Computed properties of Fe5CoTe6 (P-3m1)

Fe5CoTe6 was built from Fe5CoSe6 (P-3m1; itself made from FeSe by substitution) by replacing Se by Te.

Structure relaxed by PBE in the program GPAW. Also run on that structure: r2SCAN (VASP). Relaxed separately: the machine-learned potential MACE-MPA-0.

Computing times, on virtual CPUs of a shared server
Method | Work | Runs | Total CPU time
MACE-MPA-0 | 3 cells of 12 atoms, relaxed, some with phonons and elastic constants | 68 | 0.7 min
This crystal was computed as one of a series. A total includes any relaxation, mostly from another method's geometry, and further runs for band edges, spin states, other properties or references, whose cells and meshes can differ.

The density of states is a broadened average over interpolated bands, and can be 20% or more from the value at the Fermi level itself. Bulk Fe5CoTe6 was computed with parallel spins. At its relaxed geometry under PBE, one antiparallel start ends about 85 meV per magnetic atom higher, and no other order was tried.

Formation energy (eV/atom): PBE gives 0.039, MACE-MPA-0 gives 0.029
Spin moment per atom (μB): PBE gives 0.87, r2SCAN gives 1.18
Volume per atom (Å³): PBE gives 18.43, MACE-MPA-0 gives 18.32
Bulk modulus (GPa): MACE-MPA-0 gives 53
Density of states within 0.4 eV of E_F (states/eV per atom): PBE gives 1.00, r2SCAN gives 0.87

It has no band gap in PBE, and the states at the Fermi level are mainly Fe d.

At 0 K, MACE-MPA-0 finds no imaginary vibration in a supercell of 48 atoms. In PBE it is unstable against its elements.

data_Fe5CoTe6
_symmetry_space_group_name_H-M 'P-3m1'
_symmetry_Int_Tables_number 164
_cell_length_a 4.093
_cell_length_b 4.093
_cell_length_c 15.239
_cell_angle_alpha 90
_cell_angle_beta 90
_cell_angle_gamma 120
loop_
_atom_site_label
_atom_site_fract_x
_atom_site_fract_y
_atom_site_fract_z
Fe1 0 0 0
Fe2 0 0 0.167
Fe3 0 0 0.332
Co1 0 0 0.5
Te1 0.6667 0.3333 0.2501
Te2 0.3333 0.6667 0.0829
Te3 0.3333 0.6667 0.4164